Relaxed structures: AlBN2

In AlBN2, every B atom was replaced by P, Ga or In. Each began in the structure of AlBN2, and the atoms and the lattice relaxed within its symmetry.

AlPN2 (R3m), held on the lattice of AlBN2, relaxed in PBEsol (Quantum ESPRESSO):
{"group": "R3m", "cell": {"a": 2.847, "c": 14.02}, "sites": [["Al", "3a", 0, 0, 0.9952], ["N", "3a", 0, 0, 0.3881], ["N", "3a", 0, 0, 0.8594], ["P", "3a", 0, 0, 0.5073]]}
